Relaxed structures: NbRh2Cu

In NbRh2Cu, every Nb atom was replaced by Zr, Hf or Ta. Each began in the structure of NbRh2Cu, and the atoms and the lattice relaxed within its symmetry.

NbRh2Cu (Fm-3m), relaxed in PBEsol (our DFT code):
{"group": "Fm-3m", "cell": {"a": 6.071}, "sites": [["Cu", "4b", 0, 0, 0.5], ["Nb", "4a", 0, 0, 0], ["Rh", "8c", 0.25, 0.25, 0.25]]}

NbRh2Cu (Fm-3m), relaxed in optB86b-vdW (VASP):
{"group": "Fm-3m", "cell": {"a": 6.121}, "sites": [["Cu", "4b", 0, 0, 0.5], ["Nb", "4a", 0, 0, 0], ["Rh", "8c", 0.25, 0.25, 0.25]]}

NbRh2Cu (Fm-3m), relaxed in r2SCAN-L (VASP):
{"group": "Fm-3m", "cell": {"a": 6.139}, "sites": [["Cu", "4b", 0, 0, 0.5], ["Nb", "4a", 0, 0, 0], ["Rh", "8c", 0.25, 0.25, 0.25]]}

NbRh2Cu (Fm-3m), relaxed in r2SCAN+D3(BJ) (our DFT code):
{"group": "Fm-3m", "cell": {"a": 6.073}, "sites": [["Cu", "4b", 0, 0, 0.5], ["Nb", "4a", 0, 0, 0], ["Rh", "8c", 0.25, 0.25, 0.25]]}

NbRh2Cu (Fm-3m), relaxed in HSE06 (our DFT code):
{"group": "Fm-3m", "cell": {"a": 6.085}, "sites": [["Cu", "4b", 0, 0, 0.5], ["Nb", "4a", 0, 0, 0], ["Rh", "8c", 0.25, 0.25, 0.25]]}

NbRh2Cu (Fm-3m), relaxed in HISS+SOC (our DFT code):
{"group": "Fm-3m", "cell": {"a": 6.067}, "sites": [["Cu", "4b", 0, 0, 0.5], ["Nb", "4a", 0, 0, 0], ["Rh", "8c", 0.25, 0.25, 0.25]]}

NbRh2Cu (Fm-3m), relaxed in LDA (SIESTA):
{"group": "Fm-3m", "cell": {"a": 6.035}, "sites": [["Cu", "4b", 0, 0, 0.5], ["Nb", "4a", 0, 0, 0], ["Rh", "8c", 0.25, 0.25, 0.25]]}

ZrRh2Cu (Fm-3m), relaxed in optB86b-vdW (VASP):
{"group": "Fm-3m", "cell": {"a": 6.222}, "sites": [["Cu", "4b", 0, 0, 0.5], ["Rh", "8c", 0.25, 0.25, 0.25], ["Zr", "4a", 0, 0, 0]]}

ZrRh2Cu (Fm-3m), relaxed in r2SCAN-L (VASP):
{"group": "Fm-3m", "cell": {"a": 6.258}, "sites": [["Cu", "4b", 0, 0, 0.5], ["Rh", "8c", 0.25, 0.25, 0.25], ["Zr", "4a", 0, 0, 0]]}

ZrRh2Cu (Fm-3m), relaxed in r2SCAN+D3(BJ) (our DFT code):
{"group": "Fm-3m", "cell": {"a": 6.184}, "sites": [["Cu", "4b", 0, 0, 0.5], ["Rh", "8c", 0.25, 0.25, 0.25], ["Zr", "4a", 0, 0, 0]]}

ZrRh2Cu (Fm-3m), relaxed in HSE06 (our DFT code):
{"group": "Fm-3m", "cell": {"a": 6.212}, "sites": [["Cu", "4b", 0, 0, 0.5], ["Rh", "8c", 0.25, 0.25, 0.25], ["Zr", "4a", 0, 0, 0]]}

ZrRh2Cu (Fm-3m), relaxed in HISS+SOC (our DFT code):
{"group": "Fm-3m", "cell": {"a": 6.203}, "sites": [["Cu", "4b", 0, 0, 0.5], ["Rh", "8c", 0.25, 0.25, 0.25], ["Zr", "4a", 0, 0, 0]]}

ZrRh2Cu (Fm-3m), relaxed in LDA (SIESTA):
{"group": "Fm-3m", "cell": {"a": 6.138}, "sites": [["Cu", "4b", 0, 0, 0.5], ["Rh", "8c", 0.25, 0.25, 0.25], ["Zr", "4a", 0, 0, 0]]}

HfRh2Cu (Fm-3m), relaxed in PBEsol (our DFT code):
{"group": "Fm-3m", "cell": {"a": 6.157}, "sites": [["Cu", "4b", 0, 0, 0.5], ["Hf", "4a", 0, 0, 0], ["Rh", "8c", 0.25, 0.25, 0.25]]}

HfRh2Cu (Fm-3m), relaxed in optB86b-vdW (VASP):
{"group": "Fm-3m", "cell": {"a": 6.192}, "sites": [["Cu", "4b", 0, 0, 0.5], ["Hf", "4a", 0, 0, 0], ["Rh", "8c", 0.25, 0.25, 0.25]]}

HfRh2Cu (Fm-3m), relaxed in r2SCAN-L (VASP):
{"group": "Fm-3m", "cell": {"a": 6.221}, "sites": [["Cu", "4b", 0, 0, 0.5], ["Hf", "4a", 0, 0, 0], ["Rh", "8c", 0.25, 0.25, 0.25]]}

HfRh2Cu (Fm-3m), relaxed in r2SCAN+D3(BJ) (our DFT code):
{"group": "Fm-3m", "cell": {"a": 6.158}, "sites": [["Cu", "4b", 0, 0, 0.5], ["Hf", "4a", 0, 0, 0], ["Rh", "8c", 0.25, 0.25, 0.25]]}

HfRh2Cu (Fm-3m), relaxed in HSE06 (our DFT code):
{"group": "Fm-3m", "cell": {"a": 6.197}, "sites": [["Cu", "4b", 0, 0, 0.5], ["Hf", "4a", 0, 0, 0], ["Rh", "8c", 0.25, 0.25, 0.25]]}

HfRh2Cu (Fm-3m), relaxed in HISS+SOC (our DFT code):
{"group": "Fm-3m", "cell": {"a": 6.182}, "sites": [["Cu", "4b", 0, 0, 0.5], ["Hf", "4a", 0, 0, 0], ["Rh", "8c", 0.25, 0.25, 0.25]]}

HfRh2Cu (Fm-3m), relaxed in LDA (SIESTA):
{"group": "Fm-3m", "cell": {"a": 6.099}, "sites": [["Cu", "4b", 0, 0, 0.5], ["Hf", "4a", 0, 0, 0], ["Rh", "8c", 0.25, 0.25, 0.25]]}

TaRh2Cu (Fm-3m), relaxed in r2SCAN (our DFT code):
{"group": "Fm-3m", "cell": {"a": 6.095}, "sites": [["Cu", "4b", 0, 0, 0.5], ["Rh", "8c", 0.25, 0.25, 0.25], ["Ta", "4a", 0, 0, 0]]}

TaRh2Cu (Fm-3m), relaxed in PBEsol (our DFT code):
{"group": "Fm-3m", "cell": {"a": 6.07}, "sites": [["Cu", "4b", 0, 0, 0.5], ["Rh", "8c", 0.25, 0.25, 0.25], ["Ta", "4a", 0, 0, 0]]}

TaRh2Cu (Fm-3m), relaxed in optB86b-vdW (VASP):
{"group": "Fm-3m", "cell": {"a": 6.108}, "sites": [["Cu", "4b", 0, 0, 0.5], ["Rh", "8c", 0.25, 0.25, 0.25], ["Ta", "4a", 0, 0, 0]]}

TaRh2Cu (Fm-3m), relaxed in r2SCAN-L (VASP):
{"group": "Fm-3m", "cell": {"a": 6.135}, "sites": [["Cu", "4b", 0, 0, 0.5], ["Rh", "8c", 0.25, 0.25, 0.25], ["Ta", "4a", 0, 0, 0]]}

TaRh2Cu (Fm-3m), relaxed in r2SCAN+D3(BJ) (our DFT code):
{"group": "Fm-3m", "cell": {"a": 6.069}, "sites": [["Cu", "4b", 0, 0, 0.5], ["Rh", "8c", 0.25, 0.25, 0.25], ["Ta", "4a", 0, 0, 0]]}

TaRh2Cu (Fm-3m), relaxed in HSE06 (our DFT code):
{"group": "Fm-3m", "cell": {"a": 6.087}, "sites": [["Cu", "4b", 0, 0, 0.5], ["Rh", "8c", 0.25, 0.25, 0.25], ["Ta", "4a", 0, 0, 0]]}

TaRh2Cu (Fm-3m), relaxed in HISS+SOC (our DFT code):
{"group": "Fm-3m", "cell": {"a": 6.067}, "sites": [["Cu", "4b", 0, 0, 0.5], ["Rh", "8c", 0.25, 0.25, 0.25], ["Ta", "4a", 0, 0, 0]]}

TaRh2Cu (Fm-3m), relaxed in LDA (SIESTA):
{"group": "Fm-3m", "cell": {"a": 6.025}, "sites": [["Cu", "4b", 0, 0, 0.5], ["Rh", "8c", 0.25, 0.25, 0.25], ["Ta", "4a", 0, 0, 0]]}

ZrRh2Cu (Fm-3m), held on the lattice of NbRh2Cu, relaxed in r2SCAN (our DFT code):
{"group": "Fm-3m", "cell": {"a": 6.102}, "sites": [["Cu", "4b", 0, 0, 0.5], ["Rh", "8c", 0.25, 0.25, 0.25], ["Zr", "4a", 0, 0, 0]]}

ZrRh2Cu (Fm-3m), held on the lattice of NbRh2Cu, relaxed in PBEsol (our DFT code):
{"group": "Fm-3m", "cell": {"a": 6.071}, "sites": [["Cu", "4b", 0, 0, 0.5], ["Rh", "8c", 0.25, 0.25, 0.25], ["Zr", "4a", 0, 0, 0]]}

ZrRh2Cu (Fm-3m), held on the lattice of NbRh2Cu, relaxed in optB86b-vdW (VASP):
{"group": "Fm-3m", "cell": {"a": 6.121}, "sites": [["Cu", "4b", 0, 0, 0.5], ["Rh", "8c", 0.25, 0.25, 0.25], ["Zr", "4a", 0, 0, 0]]}

ZrRh2Cu (Fm-3m), held on the lattice of NbRh2Cu, relaxed in r2SCAN-L (VASP):
{"group": "Fm-3m", "cell": {"a": 6.139}, "sites": [["Cu", "4b", 0, 0, 0.5], ["Rh", "8c", 0.25, 0.25, 0.25], ["Zr", "4a", 0, 0, 0]]}

ZrRh2Cu (Fm-3m), held on the lattice of NbRh2Cu, relaxed in r2SCAN+D3(BJ) (our DFT code):
{"group": "Fm-3m", "cell": {"a": 6.073}, "sites": [["Cu", "4b", 0, 0, 0.5], ["Rh", "8c", 0.25, 0.25, 0.25], ["Zr", "4a", 0, 0, 0]]}

ZrRh2Cu (Fm-3m), held on the lattice of NbRh2Cu, relaxed in HSE06 (our DFT code):
{"group": "Fm-3m", "cell": {"a": 6.085}, "sites": [["Cu", "4b", 0, 0, 0.5], ["Rh", "8c", 0.25, 0.25, 0.25], ["Zr", "4a", 0, 0, 0]]}

ZrRh2Cu (Fm-3m), held on the lattice of NbRh2Cu, relaxed in HISS+SOC (our DFT code):
{"group": "Fm-3m", "cell": {"a": 6.067}, "sites": [["Cu", "4b", 0, 0, 0.5], ["Rh", "8c", 0.25, 0.25, 0.25], ["Zr", "4a", 0, 0, 0]]}

ZrRh2Cu (Fm-3m), held on the lattice of NbRh2Cu, relaxed in LDA (SIESTA):
{"group": "Fm-3m", "cell": {"a": 6.035}, "sites": [["Cu", "4b", 0, 0, 0.5], ["Rh", "8c", 0.25, 0.25, 0.25], ["Zr", "4a", 0, 0, 0]]}
